Relaxed structures: ZrTi2Si3O12

In ZrTi2Si3O12, every Ti atom was replaced by Nb, Sn or Hf. Each began in the structure of ZrTi2Si3O12, and the atoms and the lattice relaxed within its symmetry.

Hf2ZrSi3O12 (P1), relaxed in PBEsol (VASP) (doubtful):
18
Lattice="0.0119 0.4772 5.5731 5.7803 -0.0243 0.012 -0.0417 9.3458 0.7491" pbc="T T T"
O 2.708 2.534 0.338
O 0.158 1.791 0.681
Zr 4.234 7.64 1.12
Si 1.461 2.472 1.37
O 1.103 3.964 1.886
O 3.791 9.391 2.158
O 4.693 6.286 2.419
O 1.974 1.552 2.644
Si 2.934 0.245 2.793
Hf -0.005 4.894 3.16
O 1.985 8.241 3.682
O 4.712 3.454 3.924
O 3.827 0.457 4.173
O 1.085 5.843 4.44
Si 1.426 7.339 4.949
Hf 4.287 2.129 5.253
O 0.102 8.033 5.592
O 2.633 7.29 6.032

ZrSn2Si3O12 (P1), held on the lattice of ZrTi2Si3O12, relaxed in PBEsol (VASP):
18
Lattice="-0.1029 0.0135 5.8658 5.4246 -0.1061 -0.0939 -0.1842 9.2789 0.0135" pbc="T T T"
O 0.434 1.647 0.021
O 2.901 2.55 0.645
Zr 4.104 7.373 0.656
Si 1.4 2.246 1.212
O 0.813 3.661 1.728
O 3.35 8.886 1.703
O 4.165 5.857 1.841
O 1.506 1.162 2.44
Sn 5.048 4.478 2.845
Si 2.306 9.215 2.911
O 1.362 7.907 3.235
O 3.841 3.226 3.689
O 3.295 0.272 4.299
O 0.653 5.503 4.29
Si 1.249 6.984 4.6
Sn 3.967 1.914 5.112
O 2.742 6.763 5.195
O 0.298 7.724 5.698
